Relaxed structures: GeBi2Te4

Biaxial strain was applied to a sheet of GeBi2Te4 in its plane. Positive strain is tensile. Only the atoms relaxed in the strained cells.

A sheet of GeBi2Te4, -0.5% biaxial strain in its plane, relaxed in PBEsol (GPAW):
7
Lattice="4.2335 0 0 -2.1168 3.6663 0 0 0 24.2004" pbc="T T F"
Te 0 0 6.543
Ge 0 2.444 7.92
Te 2.117 1.222 9.946
Bi 0 0 11.755
Te 0 2.444 13.837
Bi 2.117 1.222 15.929
Te 0 0 17.7

A sheet of GeBi2Te4, +0.5% biaxial strain in its plane, relaxed in PBEsol (GPAW):
7
Lattice="4.2761 0 0 -2.138 3.7032 0 0 0 24.2004" pbc="T T F"
Te 0 0 6.59
Ge 0 2.469 7.95
Te 2.138 1.234 9.97
Bi 0 0 11.757
Te 0 2.469 13.822
Bi 2.138 1.234 15.894
Te 0 0 17.645
